Crystal record: Cs2CrFeCl6 (C2/m)

Cs2CrFeCl6 was built from CsCrCl3 (C2/m) by replacing 50% of the Cr by Fe in an ordered pattern.

Method
Quantum ESPRESSO relaxed the cell in PBEsol, with GBRV 1.5 ultrasoft PBEsol pseudopotentials, cutoffs of 40 Ry for the orbitals and 320 Ry for the density, and Gaussian smearing of 0.1 eV. That geometry also served for LDA+U (VASP; U = 3 eV on Cr d, U = 4 eV on Fe d). A copy was also relaxed with the machine-learned potential SevenNet-l3i5.

Computing times, on virtual CPUs of a shared Intel Xeon (Granite Rapids) server
Method | k-points | One run
PBEsol (Quantum ESPRESSO) | 5×5×5 | not given
LDA+U (VASP) | 5×5×5 | not given
r2SCAN (our DFT code) | 5×5×5 | 3.9 min on 2 CPUs
HSE06 (our DFT code) | 3×3×3 | 6.1 min on 6 CPUs
SevenNet-l3i5 | n/a | under 1 s on 1 CPU
One run is the wall time to compute the 10-atom cell from scratch, at fixed geometry with those k-points, plus any analysis of its bands, orbitals and charges, which differs between methods.

The relaxed crystal lies within 0.1 Å of the higher symmetry P-3m1. In a test of crystals so near a higher symmetry, about one in twenty had stopped over 1 meV per atom short of its minimum. The spins were started parallel, and another order may lie lower.

Structure
The crystal is monoclinic (C2/m). Its primitive cell in POSCAR format:
Cs2CrFeCl6
1.0
6.2013 -3.5952 0.0832
6.2013 3.5952 0.0832
-0.0979 0 5.7967
Cl Fe Cr Cs
6 1 1 2
Direct
0.1557 0.1557 0.7416
0.8443 0.8443 0.2584
0.3156 0.8434 0.2526
0.1566 0.6844 0.7474
0.6844 0.1566 0.7474
0.8434 0.3156 0.2526
0 0 0
0 0 0.5
0.3343 0.3343 0.2504
0.6657 0.6657 0.7496

Stability
At 0 K, SevenNet-l3i5 finds no imaginary vibration in a supercell of 80 atoms.

Properties
Property | PBEsol | LDA+U | SevenNet-l3i5
Band gap (eV) | 0.00 | 0.72 | n/a
Formation energy (eV/atom) | −1.390 | n/a | −1.368
Spin moment per atom (μB) | 0.71 | 0.80 | n/a
Volume per atom (Å³) | 25.85 | n/a | 28.29
Bulk modulus (GPa) | n/a | n/a | 20

It has no band gap in PBEsol, and the states at the Fermi level are mainly Fe d and Cr d.